Relaxed structures: Zr2TaS6

Sheets with different numbers of layers were taken from layered Zr2TaS6, stacked as in the bulk. Each sheet stands free in vacuum, and its atoms and in-plane lattice relaxed.

Zr2TaS6 (C2/m), relaxed in r2SCAN+D3(BJ):
{"group": "C2/m", "cell": {"a": 13.285, "b": 3.548, "c": 8.513, "beta": 105.76}, "sites": [["S", "4i", 0.0226, 0, 0.2966], ["S", "4i", 0.1337, 0.5, 0.0188], ["S", "4i", 0.193, 0.5, 0.6402], ["Ta", "2a", 0, 0, 0], ["Zr", "4i", 0.1663, 0.5, 0.3307]]}

A sheet of Zr2TaS6 (C2/m), 1 layer, relaxed in r2SCAN+D3(BJ):
9
Lattice="3.5582 0 0 -1.7791 9.2842 0 0 0 16.0222" pbc="T T F"
S 0 1.975 6.536
S 1.779 5.155 6.515
S 0 8.342 6.555
Ta 0 0 8.011
Zr 1.779 3.079 8.023
Zr 0 6.206 7.999
S 1.779 0.942 9.467
S 0 4.13 9.507
S 1.779 7.31 9.486

A sheet of Zr2TaS6 (C2/m), 1 layer, relaxed in rVV10:
9
Lattice="3.5915 0 0 -1.7957 9.3653 0 0 0 16.0222" pbc="T T F"
S 0 1.997 6.518
S 1.796 5.201 6.498
S 0 8.41 6.535
Ta 0 0 8.011
Zr 1.796 3.108 8.021
Zr 0 6.257 8.001
S 1.796 0.955 9.487
S 0 4.164 9.524
S 1.796 7.369 9.504

A sheet of Zr2TaS6 (C2/m), 2 layers, relaxed in r2SCAN+D3(BJ):
18
Lattice="3.5535 0 0 -1.7768 9.2754 0 0 0 21.8959" pbc="T T F"
S 0 1.968 6.526
S 1.777 5.152 6.501
S 0 8.338 6.55
Ta 0 0.001 8.014
Zr 1.777 3.077 8.009
Zr 0 6.204 7.986
S 1.777 0.951 9.466
S 0 4.129 9.492
S 1.777 7.303 9.479
S 0 2.152 12.43
S 1.777 5.076 12.417
S 0 8.249 12.404
Zr 0 0.027 13.887
Ta 1.777 3.102 13.881
Zr 0 6.175 13.91
S 0 4.041 15.346
S 1.777 1.135 15.37
S 1.777 7.227 15.395

A sheet of Zr2TaS6 (C2/m), 2 layers, relaxed in rVV10:
18
Lattice="3.5891 0 0 -1.7945 9.3609 0 0 0 21.8959" pbc="T T F"
S 0 1.99 6.51
S 1.795 5.202 6.485
S 0 8.412 6.532
Ta 0 0.001 8.018
Zr 1.795 3.108 8.006
Zr 0 6.258 7.987
S 1.795 0.965 9.49
S 0 4.166 9.509
S 1.795 7.364 9.499
S 0 2.167 12.406
S 1.795 5.129 12.397
S 0 8.327 12.387
Zr 0 0.024 13.89
Ta 1.795 3.131 13.878
Zr 0 6.235 13.909
S 1.795 1.142 15.386
S 0 4.081 15.364
S 1.795 7.291 15.411
